Relaxed structures: Ga2Te5

Shear strain was applied to Ga2Te5 between [001] and [100]. The strain is the decrease of the right angle between them, in hundredths of a radian. Only the atoms relaxed in the strained cells.

Ga2Te5 (I4/m), relaxed in PBEsol (GPAW):
{"group": "I4/m", "cell": {"a": 7.848, "c": 6.804}, "sites": [["Ga", "4d", 0, 0.5, 0.25], ["Te", "2a", 0, 0, 0], ["Te", "8h", 0.1707, 0.6952, 0.5]]}

Ga2Te5 (I4/m), relaxed in AM05 (SIESTA):
{"group": "I4/m", "cell": {"a": 7.904, "c": 6.855}, "sites": [["Ga", "4d", 0, 0.5, 0.25], ["Te", "2a", 0, 0, 0], ["Te", "8h", 0.1687, 0.696, 0.5]]}

Ga2Te5 (I4/m), +1.12% shear strain between [001] and [100], relaxed in HSE06 (VASP):
{"group": "P-1", "cell": {"a": 6.671, "b": 6.671, "c": 6.718, "alpha": 105.48, "beta": 117.79, "gamma": 105.17}, "sites": [["Ga", "2i", 0.2494, 0.499, 0.7496], ["Te", "1a", 0, 0, 0], ["Te", "2i", 0.1755, 0.8498, 0.6722], ["Te", "2i", 0.325, 0.5033, 0.1747]]}

Ga2Te5 (I4/m), +1.12% shear strain between [001] and [100], relaxed in PBEsol (GPAW):
{"group": "P-1", "cell": {"a": 6.486, "b": 6.486, "c": 6.532, "alpha": 105.85, "beta": 116.98, "gamma": 105.55}, "sites": [["Ga", "2i", 0.2492, 0.4988, 0.7496], ["Te", "1a", 0, 0, 0], ["Te", "2i", 0.1945, 0.8659, 0.67], ["Te", "2i", 0.3274, 0.5245, 0.1934]]}

Ga2Te5 (I4/m), +1.12% shear strain between [001] and [100], relaxed in r2SCAN (VASP):
{"group": "P-1", "cell": {"a": 6.692, "b": 6.692, "c": 6.739, "alpha": 105.38, "beta": 118.0, "gamma": 105.07}, "sites": [["Ga", "2i", 0.2493, 0.499, 0.7497], ["Te", "1a", 0, 0, 0], ["Te", "2i", 0.1767, 0.8492, 0.6705], ["Te", "2i", 0.3269, 0.5062, 0.176]]}

Ga2Te5 (I4/m), +1.12% shear strain between [001] and [100], relaxed in AM05 (SIESTA):
{"group": "P-1", "cell": {"a": 6.532, "b": 6.532, "c": 6.579, "alpha": 105.86, "beta": 116.95, "gamma": 105.56}, "sites": [["Ga", "2i", 0.2491, 0.4989, 0.7498], ["Te", "1a", 0, 0, 0], ["Te", "2i", 0.1953, 0.8646, 0.6679], ["Te", "2i", 0.3298, 0.5276, 0.1944]]}

Ga2Te5 (I4/m), +2.25% shear strain between [001] and [100], relaxed in HSE06 (VASP):
{"group": "P-1", "cell": {"a": 6.648, "b": 6.648, "c": 6.742, "alpha": 105.48, "beta": 117.79, "gamma": 104.86}, "sites": [["Ga", "2i", 0.2488, 0.498, 0.7492], ["Te", "1a", 0, 0, 0], ["Te", "2i", 0.1744, 0.8498, 0.6711], ["Te", "2i", 0.3231, 0.5033, 0.1728]]}

Ga2Te5 (I4/m), +2.25% shear strain between [001] and [100], relaxed in PBEsol (GPAW):
{"group": "P-1", "cell": {"a": 6.463, "b": 6.463, "c": 6.556, "alpha": 105.85, "beta": 116.98, "gamma": 105.23}, "sites": [["Ga", "2i", 0.2485, 0.4977, 0.7493], ["Te", "1a", 0, 0, 0], ["Te", "2i", 0.1936, 0.8659, 0.6692], ["Te", "2i", 0.3256, 0.5245, 0.1915]]}

Ga2Te5 (I4/m), +2.25% shear strain between [001] and [100], relaxed in r2SCAN (VASP):
{"group": "P-1", "cell": {"a": 6.669, "b": 6.669, "c": 6.763, "alpha": 105.38, "beta": 118.0, "gamma": 104.76}, "sites": [["Ga", "2i", 0.2486, 0.498, 0.7493], ["Te", "1a", 0, 0, 0], ["Te", "2i", 0.1757, 0.8492, 0.6696], ["Te", "2i", 0.3251, 0.5062, 0.1742]]}

Ga2Te5 (I4/m), +2.25% shear strain between [001] and [100], relaxed in AM05 (SIESTA):
{"group": "P-1", "cell": {"a": 6.509, "b": 6.509, "c": 6.602, "alpha": 105.86, "beta": 116.95, "gamma": 105.25}, "sites": [["Ga", "2i", 0.248, 0.4969, 0.749], ["Te", "1a", 0, 0, 0], ["Te", "2i", 0.195, 0.8646, 0.6676], ["Te", "2i", 0.3278, 0.5275, 0.1924]]}

Ga2Te5 (I4/m), +3.38% shear strain between [001] and [100], relaxed in HSE06 (VASP):
{"group": "P-1", "cell": {"a": 6.624, "b": 6.624, "c": 6.766, "alpha": 105.48, "beta": 117.79, "gamma": 104.55}, "sites": [["Ga", "2i", 0.2482, 0.497, 0.7489], ["Te", "1a", 0, 0, 0], ["Te", "2i", 0.1732, 0.8497, 0.6701], ["Te", "2i", 0.3212, 0.5033, 0.1709]]}

Ga2Te5 (I4/m), +3.38% shear strain between [001] and [100], relaxed in PBEsol (GPAW):
{"group": "P-1", "cell": {"a": 6.44, "b": 6.44, "c": 6.579, "alpha": 105.85, "beta": 116.98, "gamma": 104.92}, "sites": [["Ga", "2i", 0.2475, 0.4964, 0.749], ["Te", "1a", 0, 0, 0], ["Te", "2i", 0.1929, 0.8659, 0.6686], ["Te", "2i", 0.3239, 0.5245, 0.1898]]}

Ga2Te5 (I4/m), +3.38% shear strain between [001] and [100], relaxed in r2SCAN (VASP):
{"group": "P-1", "cell": {"a": 6.645, "b": 6.645, "c": 6.787, "alpha": 105.38, "beta": 118.01, "gamma": 104.45}, "sites": [["Ga", "2i", 0.2479, 0.4968, 0.7489], ["Te", "1a", 0, 0, 0], ["Te", "2i", 0.1747, 0.8491, 0.6687], ["Te", "2i", 0.3234, 0.5062, 0.1725]]}

Ga2Te5 (I4/m), +3.38% shear strain between [001] and [100], relaxed in AM05 (SIESTA):
{"group": "P-1", "cell": {"a": 6.486, "b": 6.486, "c": 6.626, "alpha": 105.86, "beta": 116.96, "gamma": 104.93}, "sites": [["Ga", "2i", 0.247, 0.4956, 0.7487], ["Te", "1a", 0, 0, 0], ["Te", "2i", 0.1945, 0.8646, 0.6671], ["Te", "2i", 0.3262, 0.5277, 0.1908]]}
